InSiS3 (C2/m)

The starting structure is a calculated one from the Alexandria database (agm003726464).

How was it computed?
r2SCAN+D3(BJ): meta-GGA DFT (VASP), gave the structure
HSE06+D3: hybrid DFT (VASP), relaxed for itself
rev-vdW-DF2: plane-wave DFT (VASP), relaxed for itself

Computing times, on virtual CPUs of a shared Intel Xeon server
Method | k-points | One run
r2SCAN+D3(BJ) (VASP) | 7×7×2 | not given
r2SCAN+D3(BJ) (GPAW) | 7×7×2 | 5.2 min on 8 CPUs
rev-vdW-DF2 (VASP) | 7×7×2 | not given
r2SCAN+rVV10 (VASP) | 7×7×2 | not given
mTASK (VASP) | 7×7×2 | not given
HSE06+D3 (VASP) | 5×5×2 | not given
One run is the wall time to compute the 10-atom cell from scratch, at fixed geometry with those k-points, plus any analysis of its bands, orbitals and charges, which differs between methods. Semilocal runs correct the energies, forces and stresses of HSE06+D3 (VASP) for a coarse k-mesh, and a single run's time leaves them out.

The formation energy's elemental references include the S8 molecule. HSE06+D3 (VASP): In tests on layered crystals, this functional mostly had a layer's own lattice within 1%, but put the layers 2 to 3% too far apart. The HSE06+D3 k-mesh is coarse, which can put its gap about 0.05 eV off. A review of the runs doubts the band gap, harmonic-mean electron mass and volume per atom from HSE06+D3 (VASP), as this method may have relaxed the cell to another structure than the given one.

Where are the atoms?
data_InSiS3
_symmetry_space_group_name_H-M 'C2/m'
_symmetry_Int_Tables_number 12
_cell_length_a 11.928
_cell_length_b 3.526
_cell_length_c 10.364
_cell_angle_alpha 90
_cell_angle_beta 91.9
_cell_angle_gamma 90
loop_
_atom_site_label
_atom_site_fract_x
_atom_site_fract_y
_atom_site_fract_z
Si1 0.3927 0 0.2964
S1 0.1469 0 0.5892
S2 0.3083 0 0.1148
S3 0.5688 0 0.2659
In1 0.0927 0 0.085

What does the calculation predict?
Band gap (eV): r2SCAN+D3(BJ) gives 1.95, HSE06+D3 gives 2.16, rev-vdW-DF2 gives 1.39
Formation energy (eV/atom): r2SCAN+D3(BJ) gives −0.735, rev-vdW-DF2 gives −0.639
Volume per atom (Å³): r2SCAN+D3(BJ) gives 21.78, HSE06+D3 gives 22.85, rev-vdW-DF2 gives 22.01
Harmonic-mean electron mass (m_e): r2SCAN+D3(BJ) gives 0.454, rev-vdW-DF2 gives 0.661

In r2SCAN+D3(BJ) the gap is indirect; the valence edge is mainly S p. mTASK in the program VASP disagrees on the harmonic-mean electron mass, giving 1.170 m_e.

What is known of its stability?
At 0 K, the machine-learned potential PET-OMat-S+D3(BJ) finds no imaginary vibration in a supercell of 40 atoms.